Computed properties of Pt2TiSi (Pmc21)

Pt2TiSi was derived from Pt2GeSi (Pmc21; itself made from PtSi by substitution) by replacing Ge by Ti.

How was it computed?
The DFT code relaxed the cell in PBE, with the DFT code's soft PAW datasets, plane waves to 420 eV, Gaussian smearing of 0.1 eV. A copy was also relaxed with the machine-learned potential PET-OMAD-S.

Computing times, on virtual CPUs of a shared Intel Xeon (Granite Rapids) server
Method | k-points | One run
PBE | 11×7×7 | 3 min on 1 CPU
PET-OMAD-S | n/a | under 1 s on 1 CPU
One run is the wall time to compute the 8-atom cell from scratch, at fixed geometry with those k-points, plus any analysis of its bands, orbitals and charges, which differs between methods.

The cell's proportions changed by 51% as it relaxed. The density of states is a broadened average over interpolated bands, and can be 20% or more from the value at the Fermi level itself.

Where are the atoms?
data_Pt2TiSi
_symmetry_space_group_name_H-M 'Pmc21'
_symmetry_Int_Tables_number 26
_cell_length_a 4.525
_cell_length_b 4.929
_cell_length_c 5.569
_cell_angle_alpha 90
_cell_angle_beta 90
_cell_angle_gamma 90
loop_
_atom_site_label
_atom_site_fract_x
_atom_site_fract_y
_atom_site_fract_z
Si1 0 0.6905 0.3961
Ti1 0.5 0.0129 0.1877
Pt1 0.5 0.5146 0.4438
Pt2 0 0.1748 0.4724

What does the calculation predict?
Method | Formation energy (eV/atom) | Volume per atom (Å³) | Bulk modulus (GPa) | Density of states at E_F (states/eV per atom)
PBE | −0.800 | 15.52 | n/a | 0.59
PET-OMAD-S | −0.855 | 14.91 | 185 | n/a

It has no band gap in PBE, and the states at the Fermi level are mainly Ti d.

What is known of its stability?
At 0 K, PET-OMAD-S finds no imaginary vibration in a supercell of 64 atoms.